Relaxed structures: V3Ge

One point defect at a time was put into V3Ge: Ge vacancy; O interstitial. The perfect cell has 32 atoms. Its lattice was held, and the atoms relaxed.

A neutral Ge vacancy in V3Ge (Pm-3n), 32-atom cell, relaxed in r2SCAN:
{"group": "Im-3", "cell": {"a": 9.472}, "sites": [["Ge", "6b", 0, 0, 0.5], ["Ge", "8c", 0.25, 0.25, 0.25], ["V", "24g", 0, 0.2494, 0.3728], ["V", "24g", 0, 0.2511, 0.1239]]}

A neutral Ge vacancy in V3Ge (Pm-3n), 32-atom cell, relaxed in PBEsol:
{"group": "Im-3", "cell": {"a": 9.409}, "sites": [["Ge", "6b", 0, 0, 0.5], ["Ge", "8c", 0.25, 0.25, 0.25], ["V", "24g", 0, 0.2497, 0.3723], ["V", "24g", 0, 0.2502, 0.1241]]}
